Computed properties of Na6Cl5I (Cmmm)

The starting structure is that of NaCl (Fm-3m), with 1/6 of the Cl replaced by I in one ordered arrangement.

How was it computed?
Structure relaxed by PBEsol in the program VASP. Also run on that structure: the hybrid HSE06@PBE (GPAW). Relaxed separately: the machine-learned potential PET-MAD-S 1.6.

Computing times, on virtual CPUs of a shared server
Method | k-points | One run
PBEsol (VASP) | 4×4×4 | not given
HSE06@PBE (GPAW) | 3×3×2 | 3.5 min on 4 CPUs
PET-MAD-S 1.6 | n/a | under 1 s on 1 CPU
One run is the wall time to compute the 12-atom cell from scratch, at fixed geometry with those k-points, plus any analysis of its bands, orbitals and charges, which differs between methods.

Spin-orbit coupling is left out of the properties listed below, though the crystal holds I. The formation energy's elemental references include the I2 molecule.

Where are the atoms?
The crystal is orthorhombic (Cmmm). Its primitive cell in POSCAR format:
Na6Cl5I
1.0
7.2089 5.4894 0
-9.061 -0.0006 0
0 0 5.784
Na Cl I
6 5 1
Direct
0 0 0
0.6649 0.3351 0
0.8219 0.1781 0.5
0.3351 0.6649 0
0.5 0.5 0.5
0.1781 0.8219 0.5
0.6652 0.3348 0.5
0.3348 0.6652 0.5
0.5 0.5 0
0.17 0.83 0
0.83 0.17 0
0 0 0.5

What does the calculation predict?
Property | Method and value
Band gap (eV) | PBEsol gives 4.46, HSE06@PBE gives 5.70
Formation energy (eV/atom) | PBEsol gives −1.733, PET-MAD-S 1.6 gives −1.990
Volume per atom (Å³) | PBEsol gives 23.97, PET-MAD-S 1.6 gives 24.06
Bulk modulus (GPa) | PET-MAD-S 1.6 gives 25
Harmonic-mean electron mass (m_e) | PBEsol gives 0.364
Highest TO phonon at Γ (cm⁻¹) | PBEsol gives 248, PET-MAD-S 1.6 gives 254

In PBEsol the gap is direct; the valence edge is mainly I p and Cl p; the conduction edge is mainly Na s and Cl s. mBJ in the program VASP has no result, as it failed a test of convergence.

What is known of its stability?
At 0 K, PBEsol finds no imaginary vibration at the zone centre.